Relaxed structures: PdPt5Ge3

Shear strain was applied to PdPt5Ge3 between [100] and [001]. The strain is the decrease of the right angle between them, in hundredths of a radian. Indices refer to the conventional cell of the ordered crystal (Amm2). On the hexagonal axes of the simpler crystal in which Pd and Pt aren't told apart, [001] is of the type <11-20> and [100] is of the type <0001>. Only the atoms relaxed in the strained cells.

PdPt5Ge3 (Amm2), +1.8% shear strain between [100] and [001], relaxed in PBEsol (GPAW):
{"group": "Cm", "cell": {"a": 6.711, "b": 11.748, "c": 3.448, "beta": 91.03}, "sites": [["Ge", "2a", 0.0026, 0, 0.5016], ["Ge", "4b", 0.0016, 0.3353, 0.9952], ["Pd", "2a", 0.2239, 0.5, 0.9998], ["Pt", "2a", 0.383, 0, 0.4995], ["Pt", "4b", 0.1391, 0.1417, 0.0027], ["Pt", "4b", 0.3045, 0.3117, 0.5016]]}

PdPt5Ge3 (Amm2), +3.6% shear strain between [100] and [001], relaxed in PBEsol (GPAW):
{"group": "Cm", "cell": {"a": 6.712, "b": 11.748, "c": 3.448, "beta": 92.06}, "sites": [["Ge", "2a", 0.0031, 0, 0.5032], ["Ge", "4b", 0.0016, 0.3354, 0.9903], ["Pd", "2a", 0.2248, 0.5, 0.9996], ["Pt", "2a", 0.3833, 0, 0.4989], ["Pt", "4b", 0.1392, 0.1418, 0.0055], ["Pt", "4b", 0.3036, 0.3119, 0.5034]]}

PdPt5Ge3 (Amm2), +5.4% shear strain between [100] and [001], relaxed in PBEsol (GPAW):
{"group": "Cm", "cell": {"a": 6.713, "b": 11.748, "c": 3.449, "beta": 93.09}, "sites": [["Ge", "2a", 0.0041, 0, 0.5049], ["Ge", "4b", 0.0014, 0.3355, 0.9853], ["Pd", "2a", 0.2261, 0.5, 0.9994], ["Pt", "2a", 0.3839, 0, 0.4981], ["Pt", "4b", 0.1394, 0.1419, 0.0081], ["Pt", "4b", 0.3021, 0.3123, 0.5054]]}
